Tetragonal FePdN2 from first principles

FePdN2 was derived from MnNiN2 (I-42d) by replacing Ni by Pd, then replacing Mn by Fe.

Method
The geometry is from r2SCAN (VASP, 520 eV cutoff) under symmetry constraints. Values from PBEsol (Quantum ESPRESSO) follow a separate relaxation.

Computing times, on virtual CPUs of a shared Intel Xeon server
Method | k-points | One run
r2SCAN (VASP) | 12×12×12 | not given
r2SCAN (GPAW) | 12×12×12 | 11 min on 8 CPUs
PBEsol (Quantum ESPRESSO) | 12×12×12 | not given
RPA@r2SCAN (VASP) | n/a | not given
PBEsol+DMFT (w2dynamics) | 10×10×10 | not given
One run is the wall time to compute the 8-atom cell from scratch, at fixed geometry with those k-points, plus any analysis of its bands, orbitals and charges, which differs between methods. The RPA's time for a cell covers about twenty starts of its program, on the primitive cell and several k-meshes, which count as one run. DMFT's k-points and times are for primitive cells, which can have fewer atoms, and one run covers its bands and all the iterations of its loop.

A machine-learned potential finds that this structure, once disturbed, distorts and gains at least 10 meV per atom. The properties listed below are for a state with no moment on Fe. The density of states is a broadened average over interpolated bands, and can be 20% or more from the value at the Fermi level itself.

Structure
The crystal is tetragonal (I-42d). Its primitive cell in JSON:
{"lattice_angstrom": [[-2.3105, 4.1245, -2.3105], [2.3105, 4.1245, 2.3105], [2.3105, -4.1245, -2.3105]], "species": ["N", "N", "N", "N", "Fe", "Fe", "Pd", "Pd"], "fractional": [[0.564, 0.625, 0.439], [0.375, 0.814, 0.939], [0.186, 0.125, 0.561], [0.875, 0.436, 0.061], [0.25, 0.75, 0.5], [0.5, 0.5, 0.0], [0.75, 0.25, 0.5], [0.0, 0.0, 0.0]]}

Properties
Property | Method and value
Formation energy (eV/atom) | r2SCAN gives 0.357, PBEsol gives 0.192
Volume per atom (Å³) | r2SCAN gives 11.01, PBEsol gives 10.78
Density of states at E_F (states/eV per atom) | r2SCAN gives 0.73, PBEsol gives 0.73

It has no band gap in r2SCAN, and the states at the Fermi level are mainly Fe d and Pd d. RPA@r2SCAN in the program VASP disagrees on the formation energy, giving 0.542 eV/atom. Dynamical mean-field theory (PBEsol+DMFT in w2dynamics; U = 7.2 eV and J = 0.82 eV on Fe d; U = 5.2 eV and J = 0.7 eV on Pd d; a static U of 6 eV on N p) describes the paramagnet at 600 K. Such results depend on U and J, and some true Mott insulators stay metals. The paramagnet is a Fermi liquid. It has a mass enhancement of 1.3 and no large unscreened d moment.

Stability
At 0 K, the machine-learned potential PET-OMat-S finds it unstable, with imaginary vibration at the zone centre (down to 32i cm⁻¹). In r2SCAN it is unstable against its elements. The RPA's numerical error is about 5 meV per atom in a crystal with a clear gap and 15 in one without, or at times three times that, so it doesn't resolve smaller differences. Its formation energies count from magnetic elements whose own energies can be 0.1 to 0.2 eV per atom off. In RPA@r2SCAN (VASP), at the r2SCAN geometry, this crystal's formation energy from the elements is 0.542 eV/atom.